Trigonal SrHfO2F2 from first principles

This crystal was built from BaZrO2F2 (R3m; itself made from YOF by substitution) by replacing Zr by Hf, then replacing Ba by Sr.

Quantum ESPRESSO relaxed the cell in PBE, with GBRV 1.5 ultrasoft PBE pseudopotentials, cutoffs of 45 Ry for the orbitals and 360 Ry for the density, and Gaussian smearing of 0.02 eV. A copy was also relaxed with the machine-learned potential SevenNet-l3i5.

Computing times, on virtual CPUs of a shared server
Method | k-points | One run
PBE (Quantum ESPRESSO) | 8×8×8 | 1.9 min on 2 CPUs
SevenNet-l3i5 | n/a | under 1 s on 1 CPU
One run is the wall time to compute the 6-atom cell from scratch, at fixed geometry with those k-points, plus any analysis of its bands, orbitals and charges, which differs between methods.

In PBE, the conduction edge lies off the points of symmetry and was only roughly located, which at times puts the electron mass 10% or more off.

Property | PBE | SevenNet-l3i5
Band gap (eV) | 4.69 | n/a
Formation energy (eV/atom) | −3.527 | −3.557
Volume per atom (Å³) | 13.60 | 13.56
Bulk modulus (GPa) | n/a | 120
Harmonic-mean electron mass (m_e) | 1.777 | n/a

In PBE the gap is direct; the valence edge is mainly O p; the conduction edge is mainly Hf d.

At 0 K, SevenNet-l3i5 finds a vibration that is very soft or unstable.

data_SrHfO2F2
_symmetry_space_group_name_H-M 'R3m'
_symmetry_Int_Tables_number 160
_cell_length_a 3.8
_cell_length_b 3.8
_cell_length_c 19.579
_cell_angle_alpha 90
_cell_angle_beta 90
_cell_angle_gamma 120
loop_
_atom_site_label
_atom_site_fract_x
_atom_site_fract_y
_atom_site_fract_z
O1 0 0 0.3602
O2 0 0 0.6052
F1 0 0 0.884
F2 0 0 0.1439
Hf1 0 0 0.2605
Sr1 0 0 0.7462

Sr has 4 F at 2.53 to 2.70 and 4 O at 2.42 to 2.76 Å; Hf has 4 F at 2.28 to 2.35 and 4 O at 1.95 to 2.20 Å.